Relaxed structures: Ni3Ag2PtCu9

In Ni3Ag2PtCu9, every Ag atom was replaced by Zn, Ir or Au. Each began in the structure of Ni3Ag2PtCu9, and the atoms and the lattice relaxed within its symmetry.

Ni3Zn2PtCu9 (Cm), relaxed in r2SCAN:
{"group": "Cm", "cell": {"a": 4.417, "b": 7.672, "c": 10.498, "beta": 97.52}, "sites": [["Cu", "2a", 0.1002, 0.5, 0.8006], ["Cu", "2a", 0.2003, 0, 0.6033], ["Cu", "2a", 0.3056, 0.5, 0.4072], ["Cu", "4b", 0.1006, 0.1667, 0.8012], ["Cu", "4b", 0.203, 0.3326, 0.6042], ["Cu", "4b", 0.3023, 0.1686, 0.4075], ["Ni", "2a", 0.4965, 0.5, 0.9929], ["Ni", "4b", 0.4968, 0.1671, 0.9929], ["Pt", "2a", 0.399, 0, 0.1993], ["Zn", "4b", 0.3965, 0.3333, 0.1926]]}

Ni3Ir2PtCu9 (Cm), spin-polarized, relaxed in r2SCAN (doubtful):
{"group": "Cm", "cell": {"a": 4.528, "b": 7.848, "c": 10.402, "beta": 98.33}, "sites": [["Cu", "2a", 0.1001, 0.5, 0.7994], ["Cu", "2a", 0.2013, 0, 0.6037], ["Cu", "2a", 0.3061, 0.5, 0.4088], ["Cu", "4b", 0.1, 0.1667, 0.7997], ["Cu", "4b", 0.2009, 0.3334, 0.6034], ["Cu", "4b", 0.3009, 0.1684, 0.4087], ["Ir", "4b", 0.3978, 0.3333, 0.1935], ["Ni", "2a", 0.4959, 0.5, 0.9928], ["Ni", "4b", 0.4987, 0.1676, 0.9928], ["Pt", "2a", 0.3997, 0, 0.1991]]}

Ni3PtAu2Cu9 (Cm), spin-polarized, relaxed in r2SCAN (doubtful):
{"group": "Cm", "cell": {"a": 4.595, "b": 7.965, "c": 10.458, "beta": 98.38}, "sites": [["Au", "4b", 0.3995, 0.3334, 0.1982], ["Cu", "2a", 0.1013, 0.5, 0.7974], ["Cu", "2a", 0.2001, 0, 0.6055], ["Cu", "2a", 0.2998, 0.5, 0.4143], ["Cu", "4b", 0.0983, 0.1678, 0.7977], ["Cu", "4b", 0.2025, 0.3325, 0.6052], ["Cu", "4b", 0.3069, 0.1642, 0.4142], ["Ni", "2a", 0.0026, 0, 0.9848], ["Ni", "4b", 0.4912, 0.1626, 0.9849], ["Pt", "2a", 0.3992, 0, 0.1975]]}
